Crystal record: RhIrO4 (P3m1)

RhIrO4 was derived from RhPtO4 (P3m1; itself made from PtO2 by substitution) by replacing Pt by Ir.

We optimised the atoms and lattice with plane-wave PBE+D3(BJ) in VASP, keeping the symmetry.

Computing times, on virtual CPUs of a shared server
Method | k-points | One run
PBE+D3(BJ) (VASP) | 15×15×5 | not given
r2SCAN (GPAW) | 15×15×5 | 12 min on 8 CPUs
One run is the wall time to compute the 6-atom cell from scratch, at fixed geometry with those k-points, plus any analysis of its bands, orbitals and charges, which differs between methods.

The density of states is a broadened average over interpolated bands, and can be 20% or more from the value at the Fermi level itself.

The crystal is trigonal (P3m1). Its primitive cell in fractional coordinates:
a, b, c = 3.112, 3.112, 8.519 Å; α, β, γ = 90°, 90°, 120°
O 0.3333 0.6667 0.8936
O 0.3333 0.6667 0.392
O 0.6667 0.3333 0.6071
O 0 0 0.1067
Rh 0.6667 0.3333 0.0005
Ir 0 0 0.5001

Formation energy (eV/atom): PBE+D3(BJ) gives −0.572
Volume per atom (Å³): PBE+D3(BJ) gives 11.91
Density of states at E_F (states/eV per atom): PBE+D3(BJ) gives 0.93

It has no band gap in PBE+D3(BJ), and the states at the Fermi level are mainly Rh d, O p and Ir d. In GPAW, PBE+D3(BJ) gives a formation energy of −0.522 eV/atom.